Relaxed structures: Zr2GaP

In Zr2GaP, every Zr atom was replaced by Sc, Ti or Nb. Each began in the structure of Zr2GaP, and the atoms and the lattice relaxed within its symmetry.

Zr2GaP (R-3m), relaxed in PBEsol (our DFT code):
{"group": "R-3m", "cell": {"a": 3.688, "c": 19.152}, "sites": [["Ga", "3a", 0, 0, 0], ["P", "3b", 0, 0, 0.5], ["Zr", "6c", 0, 0, 0.2441]]}

Zr2GaP (R-3m), relaxed in r2SCAN+SOC (our DFT code):
{"group": "R-3m", "cell": {"a": 3.734, "c": 19.267}, "sites": [["Ga", "3a", 0, 0, 0], ["P", "3b", 0, 0, 0.5], ["Zr", "6c", 0, 0, 0.245]]}

Zr2GaP (R-3m), relaxed in OFR2 (VASP):
{"group": "R-3m", "cell": {"a": 3.717, "c": 19.09}, "sites": [["Ga", "3a", 0, 0, 0], ["P", "3b", 0, 0, 0.5], ["Zr", "6c", 0, 0, 0.2453]]}

Zr2GaP (R-3m), relaxed in HSE12 (our DFT code):
{"group": "R-3m", "cell": {"a": 3.697, "c": 19.423}, "sites": [["Ga", "3a", 0, 0, 0], ["P", "3b", 0, 0, 0.5], ["Zr", "6c", 0, 0, 0.2443]]}

Zr2GaP (R-3m), relaxed in HSE06 (our DFT code):
{"group": "R-3m", "cell": {"a": 3.699, "c": 19.454}, "sites": [["Ga", "3a", 0, 0, 0], ["P", "3b", 0, 0, 0.5], ["Zr", "6c", 0, 0, 0.244]]}

Zr2GaP (R-3m), relaxed in BLYP (SIESTA):
{"group": "R-3m", "cell": {"a": 3.808, "c": 19.56}, "sites": [["Ga", "3a", 0, 0, 0], ["P", "3b", 0, 0, 0.5], ["Zr", "6c", 0, 0, 0.2446]]}

Sc2GaP (R-3m), relaxed in PBEsol (our DFT code):
{"group": "R-3m", "cell": {"a": 3.589, "c": 20.894}, "sites": [["Ga", "3a", 0, 0, 0], ["P", "3b", 0, 0, 0.5], ["Sc", "6c", 0, 0, 0.2386]]}

Sc2GaP (R-3m), relaxed in r2SCAN+SOC (our DFT code):
{"group": "R-3m", "cell": {"a": 3.631, "c": 21.151}, "sites": [["Ga", "3a", 0, 0, 0], ["P", "3b", 0, 0, 0.5], ["Sc", "6c", 0, 0, 0.2387]]}

Sc2GaP (R-3m), relaxed in HSE06 (our DFT code):
{"group": "R-3m", "cell": {"a": 3.61, "c": 21.455}, "sites": [["Ga", "3a", 0, 0, 0], ["P", "3b", 0, 0, 0.5], ["Sc", "6c", 0, 0, 0.2378]]}

Ti2GaP (R-3m), relaxed in PBEsol (our DFT code):
{"group": "R-3m", "cell": {"a": 3.354, "c": 19.688}, "sites": [["Ga", "3a", 0, 0, 0], ["P", "3b", 0, 0, 0.5], ["Ti", "6c", 0, 0, 0.2376]]}

Ti2GaP (R-3m), relaxed in r2SCAN+SOC (our DFT code):
{"group": "R-3m", "cell": {"a": 3.413, "c": 19.451}, "sites": [["Ga", "3a", 0, 0, 0], ["P", "3b", 0, 0, 0.5], ["Ti", "6c", 0, 0, 0.2392]]}

Ti2GaP (R-3m), relaxed in HSE06 (our DFT code):
{"group": "R-3m", "cell": {"a": 3.369, "c": 19.73}, "sites": [["Ga", "3a", 0, 0, 0], ["P", "3b", 0, 0, 0.5], ["Ti", "6c", 0, 0, 0.2378]]}

Nb2GaP (R-3m), relaxed in PBEsol (our DFT code):
{"group": "R-3m", "cell": {"a": 3.528, "c": 18.604}, "sites": [["Ga", "3a", 0, 0, 0], ["Nb", "6c", 0, 0, 0.2371], ["P", "3b", 0, 0, 0.5]]}

Nb2GaP (R-3m), relaxed in r2SCAN+SOC (our DFT code):
{"group": "R-3m", "cell": {"a": 3.557, "c": 18.716}, "sites": [["Ga", "3a", 0, 0, 0], ["Nb", "6c", 0, 0, 0.2371], ["P", "3b", 0, 0, 0.5]]}

Nb2GaP (R-3m), relaxed in OFR2 (VASP):
{"group": "R-3m", "cell": {"a": 3.544, "c": 18.555}, "sites": [["Ga", "3a", 0, 0, 0], ["Nb", "6c", 0, 0, 0.2376], ["P", "3b", 0, 0, 0.5]]}

Nb2GaP (R-3m), relaxed in HSE12 (our DFT code):
{"group": "R-3m", "cell": {"a": 3.518, "c": 18.81}, "sites": [["Ga", "3a", 0, 0, 0], ["Nb", "6c", 0, 0, 0.2361], ["P", "3b", 0, 0, 0.5]]}

Nb2GaP (R-3m), relaxed in HSE06 (our DFT code):
{"group": "R-3m", "cell": {"a": 3.526, "c": 18.819}, "sites": [["Ga", "3a", 0, 0, 0], ["Nb", "6c", 0, 0, 0.2362], ["P", "3b", 0, 0, 0.5]]}

Nb2GaP (R-3m), relaxed in BLYP (SIESTA):
{"group": "R-3m", "cell": {"a": 3.642, "c": 19.081}, "sites": [["Ga", "3a", 0, 0, 0], ["Nb", "6c", 0, 0, 0.2365], ["P", "3b", 0, 0, 0.5]]}

Nb2GaP (R-3m), held on the lattice of Zr2GaP, relaxed in r2SCAN (our DFT code):
{"group": "R-3m", "cell": {"a": 3.734, "c": 19.268}, "sites": [["Ga", "3a", 0, 0, 0], ["Nb", "6c", 0, 0, 0.2342], ["P", "3b", 0, 0, 0.5]]}

Nb2GaP (R-3m), held on the lattice of Zr2GaP, relaxed in PBEsol (our DFT code):
{"group": "R-3m", "cell": {"a": 3.688, "c": 19.151}, "sites": [["Ga", "3a", 0, 0, 0], ["Nb", "6c", 0, 0, 0.234], ["P", "3b", 0, 0, 0.5]]}

Nb2GaP (R-3m), held on the lattice of Zr2GaP, relaxed in r2SCAN+SOC (our DFT code):
{"group": "R-3m", "cell": {"a": 3.734, "c": 19.267}, "sites": [["Ga", "3a", 0, 0, 0], ["Nb", "6c", 0, 0, 0.2342], ["P", "3b", 0, 0, 0.5]]}

Nb2GaP (R-3m), held on the lattice of Zr2GaP, relaxed in HSE06 (our DFT code):
{"group": "R-3m", "cell": {"a": 3.698, "c": 19.465}, "sites": [["Ga", "3a", 0, 0, 0], ["Nb", "6c", 0, 0, 0.2329], ["P", "3b", 0, 0, 0.5]]}
